Crystal record: La4YLuO9 (Cm)

The starting structure is that of La2O3 (P-3m1), with 1/6 of the La replaced by Lu and 1/6 of the La replaced by Y in one ordered arrangement.

VASP relaxed the cell in PBEsol, with PBE PAW potentials (O, Y_sv, La, Lu), a 520 eV cutoff, Gaussian smearing of 0.02 eV, at least 30 steps in each loop of a response to a field. That geometry also served for rSCAN (GPAW). A copy was also relaxed with the machine-learned potential MACE-MPA-0.

Computing times, on virtual CPUs of a shared server
Method | k-points | One run
PBEsol (VASP) | 7×7×3 | not given
rSCAN (GPAW) | 7×7×3 | 2 h on 8 CPUs
MACE-MPA-0 | n/a | under 1 s on 1 CPU
One run is the wall time to compute the 15-atom cell from scratch, at fixed geometry with those k-points, plus any analysis of its bands, orbitals and charges, which differs between methods.

The crystal is monoclinic, Cm (No. 8), with a = 13.497 Å, b = 3.845 Å, c = 8.890 Å, β = 103.4°. Its sites are O 2a (0.6777, 0, 0.988), 2a (0.3399, 0, 0.009), 2a (0.0083, 0, 0.007), 2a (0.3484, 0, 0.324), 2a (0.0024, 0, 0.340), 2a (0.6666, 0, 0.326), 2a (0.0058, 0, 0.662), 2a (0.6524, 0, 0.658), 2a (0.3175, 0, 0.652); Y 2a (0.4759, 0, 0.207); La 2a (0.8071, 0, 0.857), 2a (0.1906, 0, 0.145), 2a (0.8521, 0, 0.471), 2a (0.5238, 0, 0.814); Lu 2a (0.1314, 0, 0.538).

Method | Band gap (eV) | Formation energy (eV/atom) | Volume per atom (Å³) | Harmonic-mean electron mass (m_e)
PBEsol | 3.86 | −3.524 | 14.96 | 1.295
MACE-MPA-0 | n/a | −3.602 | 15.66 | n/a
rSCAN | 4.33 | n/a | n/a | n/a

In PBEsol the gap is indirect; the valence edge is mainly O p.

At 0 K, MACE-MPA-0 finds it unstable against strain.